Crystal record: Na2TlInBr4 (Imma)

This crystal was built from Na2TlInBr4 (P2/m) by rearranging the Na and Tl atoms into a pattern of space group C2/m.

PBEsol: plane-wave DFT (VASP), gave the structure
HSE06: hybrid DFT (VASP), at the PBEsol geometry
PET-MAD-S 1.6: machine-learned potential, relaxed for itself
r2SCAN: meta-GGA DFT (VASP), at the PBEsol geometry

Computing times, on virtual CPUs of a shared Intel Xeon server
Method | k-points | One run
PBEsol (VASP) | 4×4×4 | 2 min on 8 CPUs
r2SCAN (VASP) | 4×4×4 | 4.3 min on 6 CPUs
OFR2 (VASP) | 4×4×4 | 2.2 min on 6 CPUs
SCAN0 (VASP) | 2×2×2 | 5 min on 16 CPUs
HSE06 (VASP) | 2×2×2 | 3.6 min on 16 CPUs
PET-MAD-S 1.6 | n/a | under 1 s on 1 CPU
One run is the wall time to compute the 16-atom cell from scratch, at fixed geometry with those k-points, plus any analysis of its bands, orbitals and charges, which differs between methods.

Spin-orbit coupling is left out of the properties listed below, though the crystal holds Tl. The formation energy's elemental references include the Br2 molecule.

Property | Method and value
Band gap (eV) | PBEsol gives 2.28, HSE06 gives 3.08, r2SCAN gives 2.63
Formation energy (eV/atom) | PBEsol gives −1.217, PET-MAD-S 1.6 gives −1.408
Volume per atom (Å³) | PBEsol gives 30.48, PET-MAD-S 1.6 gives 31.41
Bulk modulus (GPa) | PET-MAD-S 1.6 gives 21
Harmonic-mean electron mass (m_e) | PBEsol gives 0.487, r2SCAN gives 0.504

In PBEsol the gap is indirect; the valence edge is mainly Br p and In s. SCAN0 typically makes a semiconductor's gap 0.7 eV too wide. The hybrid SCAN0 in the program VASP disagrees on the band gap, giving 3.92 eV.

At 0 K, PET-MAD-S 1.6 finds no imaginary vibration at the zone centre.

Orthorhombic, Imma (No. 74), with a = 8.831 Å, b = 8.839 Å, c = 12.494 Å
Na 4d (1/4, 1/4, 3/4), 4b (0, 0, 1/2)
Tl 4a (0, 0, 0)
Br 8i (0.229, 1/4, 0.5095), 8h (0, 0.019, 0.7396)
In 4c (1/4, 1/4, 1/4)

Na has 6 Br at 3.00 to 3.01 Å; Tl has 6 Br at 3.26 Å; In has 6 Br at 3.25 Å.